Crystal record: Nb2GeC (P3m1)

Nb2GeC was modelled from SiC (P63mc) by replacing 50% of the C by Ge in an ordered pattern, then replacing Si by Nb.

How was it computed?
The DFT code relaxed the cell in LDA, with the DFT code's soft PAW datasets, plane waves to 420 eV, Gaussian smearing of 0.1 eV. A copy was also relaxed with the machine-learned potential SevenNet-l3i5.

Computing times, on virtual CPUs of a shared Intel Xeon (Granite Rapids) server
Method | k-points | One run
LDA | 10×10×5 | 30 s on 1 CPU
SevenNet-l3i5 | n/a | under 1 s on 1 CPU
One run is the wall time to compute the 4-atom cell from scratch, at fixed geometry with those k-points, plus any analysis of its bands, orbitals and charges, which differs between methods.

The cell's proportions changed by 38% as it relaxed. A machine-learned potential finds that this structure, once disturbed, distorts and gains at least 707 meV per atom. The density of states is a broadened average over interpolated bands, and can be 20% or more from the value at the Fermi level itself. The formation energy's elemental references include diamond-cubic C. The Fermi velocity is from interpolated bands, which at times puts it 10 to 20% too low.

Where are the atoms?
The crystal is trigonal (P3m1). Its primitive cell in POSCAR format:
Nb2GeC
1.0
3.1557 0 0
-1.5778 2.7329 0
0 0 7.5713
Ge C Nb
1 1 2
Direct
0.3333 0.6667 0.8208
0.6667 0.3333 0.3602
0.3333 0.6667 0.4711
0.6667 0.3333 0.0979

What does the calculation predict?
Formation energy (eV/atom): LDA gives 0.210, SevenNet-l3i5 gives 0.019
Volume per atom (Å³): LDA gives 16.32, SevenNet-l3i5 gives 17.13
Bulk modulus (GPa): SevenNet-l3i5 gives 115
Density of states at E_F (states/eV per atom): LDA gives 0.77
Highest phonon at Γ (cm⁻¹): LDA gives 634, SevenNet-l3i5 gives 741
Mean Fermi velocity (10⁵ m/s): LDA gives 2.7

It has no band gap in LDA, and the states at the Fermi level are mainly Nb d.

What has been measured?
A sample of this composition has been made, with a cell that fits P63/mmc (Rackl, 2020).

What is known of its stability?
At 0 K, LDA finds no imaginary vibration at the zone centre. In LDA it is unstable against its elements.